KNaCa2Br6 (R3)

This crystal was modelled from KNaSr2Br6 (R3) by replacing Sr by Ca.

Structure relaxed by PBEsol in the program GPAW. Also run on that structure: the hybrid HSE06 (Quantum ESPRESSO). Relaxed separately: the machine-learned potential PET-OMAD-S and r2SCAN (GPAW).

Computing times, on virtual CPUs of a shared Intel Xeon server
Method | k-points | One run
PBEsol (GPAW) | 4×4×4 | 3 min on 2 CPUs
r2SCAN (GPAW) | 4×4×4 | 3.9 min on 8 CPUs
mTASK (VASP) | 4×4×4 | not given
HSE06 (Quantum ESPRESSO) | 2×2×2 | not given
HSE06+BSE (VASP) | 4×4×4 | not given
PET-OMAD-S | n/a | under 1 s on 1 CPU
One run is the wall time to compute the 10-atom cell from scratch, at fixed geometry with those k-points, plus any analysis of its bands, orbitals and charges, which differs between methods. The time of a method with +BSE in its name includes its semilocal bands and screening, but not the run whose gap it borrows.

The formation energy's elemental references include the Br2 molecule.

The crystal is trigonal, R3 (No. 146, hexagonal axes), with a = 7.558 Å, c = 19.650 Å. Its sites are Na 3a (0, 0, 0.4935); K 3a (0, 0, 0.0081); Br 9b (0.3452, 0.0394, 0.2182), 9b (0.0162, 0.6070, 0.0534); Ca 3a (0, 0, 0.2917), 3a (0, 0, 0.7974). K has 6 Br at 3.16 to 3.36 Å; Na has 6 Br at 3.00 to 3.04 Å; Ca has 6 Br at 2.85 to 2.90 Å.

Property | PBEsol | HSE06 | PET-OMAD-S | r2SCAN
Band gap (eV) | 4.51 | 5.77 | n/a | 5.30
Formation energy (eV/atom) | −2.023 | n/a | −2.001 | n/a
Volume per atom (Å³) | 32.40 | n/a | 32.35 | 33.24
Bulk modulus (GPa) | 22 | n/a | 22 | 23
Harmonic-mean electron mass (m_e) | 0.344 | n/a | n/a | n/a
Harmonic-mean hole mass (m_e) | 1.00 | n/a | n/a | n/a
Shear modulus (GPa) | 8 | n/a | 10 | 9
Debye temperature from elasticity (K) | 167 | n/a | 182 | 175

In PBEsol the gap is direct; the valence edge is mainly Br p. mTASK in the program VASP disagrees on the band gap, giving 7.72 eV. Excitons were added by the Bethe-Salpeter equation (HSE06+BSE, in VASP), on PBEsol bands moved rigidly to the gap of HSE06. The equation's k-mesh and limited bands can put its refractive index 5% off, or 10% near the absorption edge. HSE06's gap is often 1 to 3 eV too narrow in a wide-gap crystal, and about 1 eV in a thin film, which puts the excitons too low by as much, and an index up to 15% too high. In HSE06+BSE, the mean refractive index at 589 nm is 1.90.

At 0 K, PBEsol finds no imaginary vibration at the zone centre.